Relaxed structures: MgTl

In MgTl, every Mg atom was replaced by Ca or Sr. Each began in the structure of MgTl, and the atoms and the lattice relaxed within its symmetry.

MgTl (Pm-3m), relaxed in PBEsol (GPAW):
{"group": "Pm-3m", "cell": {"a": 3.605}, "sites": [["Mg", "1a", 0, 0, 0], ["Tl", "1b", 0.5, 0.5, 0.5]]}

MgTl (Pm-3m), relaxed in PBE (VASP):
{"group": "Pm-3m", "cell": {"a": 3.685}, "sites": [["Mg", "1a", 0, 0, 0], ["Tl", "1b", 0.5, 0.5, 0.5]]}

MgTl (Pm-3m), relaxed in r2SCAN (VASP):
{"group": "Pm-3m", "cell": {"a": 3.626}, "sites": [["Mg", "1a", 0, 0, 0], ["Tl", "1b", 0.5, 0.5, 0.5]]}

MgTl (Pm-3m), relaxed in WC (SIESTA):
{"group": "Pm-3m", "cell": {"a": 3.649}, "sites": [["Mg", "1a", 0, 0, 0], ["Tl", "1b", 0.5, 0.5, 0.5]]}

CaTl (Pm-3m), relaxed in PBEsol (GPAW):
{"group": "Pm-3m", "cell": {"a": 3.818}, "sites": [["Ca", "1a", 0, 0, 0], ["Tl", "1b", 0.5, 0.5, 0.5]]}

SrTl (Pm-3m), relaxed in PBEsol (GPAW):
{"group": "Pm-3m", "cell": {"a": 4.02}, "sites": [["Sr", "1a", 0, 0, 0], ["Tl", "1b", 0.5, 0.5, 0.5]]}

SrTl (Pm-3m), relaxed in PBE (VASP):
{"group": "Pm-3m", "cell": {"a": 4.12}, "sites": [["Sr", "1a", 0, 0, 0], ["Tl", "1b", 0.5, 0.5, 0.5]]}

SrTl (Pm-3m), relaxed in WC (SIESTA):
{"group": "Pm-3m", "cell": {"a": 4.044}, "sites": [["Sr", "1a", 0, 0, 0], ["Tl", "1b", 0.5, 0.5, 0.5]]}
